Computed properties of PdAg2Sn4 (R-3m)

PdAg2Sn4 was built from PdCu2Sn4 (R-3m) by replacing Cu by Ag.

How was it computed?
The geometry is from r2SCAN (VASP, 500 eV cutoff) under symmetry constraints. Values from PBEsol (GPAW) and the machine-learned potential PET-OMat-S follow a separate relaxation.

Computing times, on virtual CPUs of a shared Intel Xeon server
Method | k-points | One run
r2SCAN (VASP) | 10×10×10 | not given
r2SCAN (GPAW) | 10×10×10 | 49 min on 8 CPUs
PBEsol (GPAW) | 10×10×10 | 11 min on 8 CPUs
PET-OMat-S | n/a | under 1 s on 1 CPU
One run is the wall time to compute the 7-atom cell from scratch, at fixed geometry with those k-points, plus any analysis of its bands, orbitals and charges, which differs between methods.

A machine-learned potential finds that this structure, once disturbed, distorts and gains at least 7 meV per atom. The density of states is a broadened average over interpolated bands, and can be 20% or more from the value at the Fermi level itself.

Where are the atoms?
The crystal is trigonal (R-3m). Its primitive cell in fractional coordinates:
a, b, c = 4.393, 4.393, 10.063 Å; α, β, γ = 102.61°, 90°, 60°
Ag 0.0945 0.8111 0.7166
Ag 0.9055 0.1889 0.2834
Pd 0 0 0
Sn 0.1961 0.6079 0.4118
Sn 0.8039 0.3921 0.5882
Sn 0.3718 0.2563 0.8845
Sn 0.6282 0.7437 0.1155

What does the calculation predict?
Property | r2SCAN | PBEsol | PET-OMat-S
Formation energy (eV/atom) | −0.055 | −0.147 | −0.102
Volume per atom (Å³) | 23.25 | 22.53 | 24.10
Bulk modulus (GPa) | n/a | n/a | 56
Density of states at E_F (states/eV per atom) | 0.42 | 0.43 | n/a

It has no band gap in r2SCAN.

What is known of its stability?
At 0 K, PET-OMat-S finds a vibration that is very soft or unstable.